Relaxed structures: WRuP2

Films of WRuP2 with (010) faces were cut to different thicknesses. Each has the bulk's composition, and bare surfaces. Indices refer to the conventional cell of the ordered crystal (Pmn21). The in-plane lattice was held at the bulk's, and all atoms relaxed.

The (010) surface of WRuP2 (Pmn21), 5.8 Å film, relaxed in PBEsol (VASP):
8
Lattice="6.2197 0 0 0 3.0364 0 0 0 18.0926" pbc="T T F"
P 0.384 1.518 6.742
W 4.28 1.518 7.617
Ru 1.914 0 7.761
P 5.862 0 8.586
P 2.752 1.518 9.506
Ru 5.024 1.518 10.331
W 1.17 0 10.476
P 3.494 0 11.35

The (010) surface of WRuP2 (Pmn21), 11.6 Å film, relaxed in PBEsol (VASP):
16
Lattice="6.2197 0 0 0 3.0364 0 0 0 23.8937" pbc="T T F"
P 0.404 1.518 6.79
W 4.334 1.518 7.574
Ru 1.972 0 7.737
P 5.845 0 8.675
P 2.74 1.518 9.442
Ru 4.938 1.518 10.39
W 1.194 0 10.582
P 3.45 0 11.61
P 0.341 1.518 12.283
W 4.304 1.518 13.312
Ru 1.829 0 13.503
P 5.85 0 14.452
P 2.735 1.518 15.218
Ru 5.082 1.518 16.156
W 1.224 0 16.32
P 3.514 0 17.104

The (010) surface of WRuP2 (Pmn21), 17.4 Å film, relaxed in PBEsol (VASP):
24
Lattice="6.2197 0 0 0 3.0364 0 0 0 29.6947" pbc="T T F"
P 0.418 1.518 6.791
W 4.355 1.518 7.571
Ru 1.99 0 7.739
P 5.86 0 8.68
P 2.743 1.518 9.436
Ru 4.937 1.518 10.39
W 1.199 0 10.594
P 3.459 0 11.599
P 0.337 1.518 12.293
W 4.32 1.518 13.301
Ru 1.861 0 13.505
P 5.838 0 14.51
P 2.728 1.518 15.185
Ru 4.971 1.518 16.19
W 1.211 0 16.394
P 3.446 0 17.402
P 0.349 1.518 18.096
W 4.309 1.518 19.101
Ru 1.827 0 19.304
P 5.853 0 20.259
P 2.75 1.518 21.014
Ru 5.1 1.518 21.956
W 1.245 0 22.124
P 3.528 0 22.904
